Relaxed structures: SrMg2Ti2O7

The Mg and Ti atoms of SrMg2Ti2O7 were arranged in different patterns on the sites that they share. All patterns used one cell of 24 atoms with 8 of these sites, and the atoms and the lattice relaxed.

SrMg2Ti2O7 (Cm), relaxed in HSE06 (VASP):
{"group": "Cm", "cell": {"a": 5.667, "b": 16.529, "c": 3.948, "beta": 134.15}, "sites": [["Mg", "4b", 0.4498, 0.2501, 0.4497], ["O", "2a", 0.4321, 0, 0.9316], ["O", "4b", 0.4342, 0.3835, 0.4341], ["O", "4b", 0.4466, 0.2321, 0.9464], ["O", "4b", 0.4479, 0.1176, 0.4474], ["Sr", "2a", 0.4896, 0.5, 0.9901], ["Ti", "4b", 0.4914, 0.1138, 0.9923]]}

SrMg2Ti2O7 (started in Cm), relaxed in PBEsol (GPAW) (doubtful: it relaxed to a cell whose proportions differ from the given one's by over 8%):
{"group": "Imm2", "cell": {"a": 3.96, "b": 16.516, "c": 4.059}, "sites": [["Mg", "4d", 0, 0.2503, 0.4499], ["O", "2b", 0, 0.5, 0.9285], ["O", "4d", 0, 0.117, 0.4478], ["O", "4d", 0, 0.2671, 0.9469], ["O", "4d", 0, 0.3839, 0.4383], ["Sr", "2a", 0, 0, 0.9897], ["Ti", "4d", 0, 0.3862, 0.9888]]}

SrMg2Ti2O7 (Cm), relaxed in r2SCAN (VASP):
{"group": "Cm", "cell": {"a": 5.667, "b": 16.547, "c": 3.966, "beta": 134.41}, "sites": [["Mg", "4b", 0.0495, 0.25, 0.5495], ["O", "2a", 0.0651, 0.5, 0.0649], ["O", "4b", 0.0517, 0.3821, 0.5517], ["O", "4b", 0.0521, 0.2668, 0.0521], ["O", "4b", 0.0608, 0.1172, 0.5608], ["Sr", "2a", 0.0173, 0, 0.0172], ["Ti", "4b", 0.0139, 0.3856, 0.014]]}

SrMg2Ti2O7 (P1), Cm order with 67% unlike pairs, relaxed in HSE06 (VASP):
24
Lattice="4.1016 -0.0604 -4.0392 4.1022 -0.0605 4.0396 2.1748 -8.2386 2.0199" pbc="T T T"
Sr 4.259 -0.483 -3.858
Ti 4.025 -4.099 -1.838
O 6.233 -4.062 -1.838
O 4.181 -2.296 -1.838
Mg 6.221 -1.958 -1.838
O 4.115 -8.169 0.182
O 8.217 -8.23 0.182
Ti 8.474 -6.483 0.181
Ti 4.372 -6.422 0.181
O 6.129 -6.245 0.181
O 8.219 -4.367 0.182
O 4.117 -4.306 0.182
Mg 2.059 -3.956 0.182
Mg 6.16 -4.016 0.182
O 2.143 -1.954 0.181
O 6.245 -2.014 0.181
Sr 4.26 -0.483 0.181
O 4.162 -6.056 2.201
O 8.264 -6.116 2.201
Ti 4.025 -4.099 2.202
O 6.233 -4.062 2.201
O 4.181 -2.296 2.201
Mg 6.222 -1.958 2.201
O 6.129 -6.245 4.221

SrMg2Ti2O7 (P1), Cm order with 67% unlike pairs, relaxed in PBEsol (GPAW) (doubtful: it relaxed to a cell whose proportions differ from the given one's by over 8%):
24
Lattice="4.0711 -0.0594 -4.0485 4.0711 -0.0588 4.0482 2.1557 -8.2459 2.0235" pbc="T T T"
Sr 4.229 -0.465 -3.867
Ti 4.027 -4.113 -1.844
O 6.166 -4.076 -1.843
O 4.142 -2.286 -1.843
Mg 6.176 -1.961 -1.843
O 4.06 -8.184 0.181
O 8.131 -8.243 0.181
Ti 8.385 -6.487 0.18
Ti 4.314 -6.428 0.18
O 6.1 -6.248 0.182
O 8.163 -4.361 0.182
O 4.092 -4.301 0.182
Mg 2.056 -3.957 0.181
Mg 6.127 -4.016 0.181
O 6.198 -1.997 0.181
O 2.127 -1.938 0.181
Sr 4.229 -0.465 0.181
O 4.12 -6.083 2.206
O 8.191 -6.142 2.206
Ti 4.027 -4.112 2.204
O 6.166 -4.076 2.205
O 4.142 -2.286 2.206
Mg 6.176 -1.96 2.205
O 6.1 -6.248 4.23

SrMg2Ti2O7 (P1), Cm order with 67% unlike pairs, relaxed in r2SCAN (VASP):
24
Lattice="4.066 -0.0451 -4.0501 4.0662 -0.0441 4.0501 2.1238 -8.2459 2.0241" pbc="T T T"
Sr 4.178 -0.436 -3.869
Ti 4.024 -4.089 -1.845
O 6.142 -4.048 -1.844
O 4.115 -2.268 -1.843
Mg 6.146 -1.945 -1.844
O 4.074 -8.184 0.181
O 8.141 -8.229 0.181
Ti 8.354 -6.468 0.18
Ti 4.288 -6.423 0.18
O 6.083 -6.231 0.182
O 4.078 -4.291 0.182
O 8.144 -4.336 0.182
Mg 2.045 -3.96 0.181
Mg 6.111 -4.004 0.181
O 2.095 -1.952 0.182
O 6.161 -1.997 0.182
Sr 4.178 -0.436 0.181
O 4.101 -6.074 2.208
O 8.167 -6.118 2.208
Ti 4.024 -4.089 2.205
O 6.142 -4.048 2.206
O 4.115 -2.267 2.207
Mg 6.146 -1.944 2.207
O 6.083 -6.231 4.232

SrMg2Ti2O7 (P1), relaxed in PBEsol (GPAW) (doubtful: it relaxed to a cell whose proportions differ from the given one's by over 8%):
24
Lattice="4.0769 -0.0235 -4.0044 4.0764 -0.0213 4.0041 2.0847 -8.1853 1.9999" pbc="T T T"
Sr 4.188 -0.198 -3.807
Ti 4.047 -4.026 -1.812
O 6.074 -3.937 -1.826
O 4.12 -2.159 -1.829
Ti 6.238 -1.9 -1.811
O 4.118 -8.139 0.108
O 4.072 -4.286 0.136
O 6.112 -1.974 0.095
O 8.027 -8.189 0.234
Ti 4.276 -6.368 0.17
O 6.09 -6.213 0.185
O 8.165 -4.324 0.223
Mg 6.129 -4.075 0.179
Mg 2.05 -4.039 0.185
Sr 4.189 -0.213 0.165
O 2.044 -1.9 0.268
O 4.071 -6.204 2.196
O 8.158 -6.088 2.186
Mg 4.094 -4.087 2.176
O 6.176 -3.946 2.187
O 4.016 -1.953 2.188
Mg 6.1 -1.912 2.18
Ti 4.246 -6.34 4.129
O 6.057 -6.295 4.184

SrMg2Ti2O7 (P1), relaxed in r2SCAN (VASP):
24
Lattice="4.0751 -0.0199 -4.0041 4.075 -0.0186 4.0043 2.0776 -8.1999 2.0009" pbc="T T T"
Sr 4.166 -0.193 -3.801
Ti 4.038 -4.027 -1.812
O 6.072 -3.939 -1.826
O 4.112 -2.161 -1.827
Ti 6.235 -1.905 -1.812
O 4.127 -8.155 0.114
Ti 8.312 -6.365 0.134
O 4.067 -4.293 0.138
O 6.109 -1.987 0.097
O 8.046 -8.199 0.229
Ti 4.263 -6.378 0.186
O 6.084 -6.213 0.185
O 8.158 -4.325 0.219
Mg 6.122 -4.079 0.179
Mg 2.045 -4.042 0.183
Sr 4.172 -0.203 0.166
O 2.039 -1.922 0.265
O 4.069 -6.203 2.192
O 8.151 -6.093 2.184
Mg 4.091 -4.09 2.176
O 6.168 -3.942 2.186
O 4.016 -1.969 2.187
Mg 6.089 -1.912 2.18
O 6.053 -6.289 4.183

SrMg2Ti2O7 (Cm), Cm order with 50% unlike pairs, relaxed in PBEsol (GPAW) (doubtful: it relaxed to a cell whose proportions differ from the given one's by over 8%):
{"group": "Cm", "cell": {"a": 5.783, "b": 16.225, "c": 5.78, "beta": 90.28}, "sites": [["Mg", "4b", 0.2266, 0.2501, 0.2284], ["Mg", "4b", 0.4844, 0.3877, 0.4675], ["O", "2a", 0.4428, 0.5, 0.5332], ["O", "2a", 0.48, 0, 0.9393], ["O", "4b", 0.2107, 0.3652, 0.7354], ["O", "4b", 0.2162, 0.3791, 0.2113], ["O", "4b", 0.2354, 0.1334, 0.7371], ["O", "4b", 0.2393, 0.1198, 0.2133], ["O", "4b", 0.476, 0.2437, 0.9701], ["O", "4b", 0.4769, 0.2598, 0.4871], ["Sr", "2a", 0.0109, 0.5, 0.4906], ["Sr", "2a", 0.4794, 0.5, 0.9551], ["Ti", "4b", 0.2325, 0.2504, 0.7248], ["Ti", "4b", 0.4761, 0.1138, 0.9967]]}

SrMg2Ti2O7 (Cm), Cm order with 50% unlike pairs, relaxed in r2SCAN (VASP):
{"group": "Cm", "cell": {"a": 5.783, "b": 16.265, "c": 5.779, "beta": 90.22}, "sites": [["Mg", "4b", 0.017, 0.1124, 0.5326], ["Mg", "4b", 0.2733, 0.25, 0.7716], ["O", "2a", 0.0198, 0.5, 0.056], ["O", "2a", 0.0501, 0, 0.4739], ["O", "4b", 0.023, 0.2397, 0.514], ["O", "4b", 0.0238, 0.2566, 0.0293], ["O", "4b", 0.2611, 0.3791, 0.7863], ["O", "4b", 0.2636, 0.3663, 0.2641], ["O", "4b", 0.2843, 0.1221, 0.7875], ["O", "4b", 0.2871, 0.1349, 0.2645], ["Sr", "2a", 0.0211, 0, 0.0438], ["Sr", "2a", 0.4951, 0, 0.5096], ["Ti", "4b", 0.0237, 0.3859, 0.0018], ["Ti", "4b", 0.2693, 0.2496, 0.2758]]}
